Relaxed structures: In3As2Sb

In In3As2Sb, every In atom was replaced by Al or Ga. Each began in the structure of In3As2Sb, and the atoms and the lattice relaxed within its symmetry.

In3As2Sb (Imm2), relaxed in PBEsol (VASP):
{"group": "Imm2", "cell": {"a": 4.412, "b": 13.228, "c": 6.225}, "sites": [["As", "4d", 0, 0.3318, 0.9991], ["In", "2b", 0, 0.5, 0.2283], ["In", "4d", 0, 0.1747, 0.2607], ["Sb", "2a", 0, 0, 0.0022]]}

Ga3As2Sb (Imm2), held on the lattice of In3As2Sb, relaxed in PBEsol (VASP):
{"group": "Imm2", "cell": {"a": 4.412, "b": 13.228, "c": 6.225}, "sites": [["As", "4d", 0, 0.332, 0.9987], ["Ga", "2b", 0, 0.5, 0.7711], ["Ga", "4d", 0, 0.175, 0.7398], ["Sb", "2a", 0, 0, 0.0018]]}
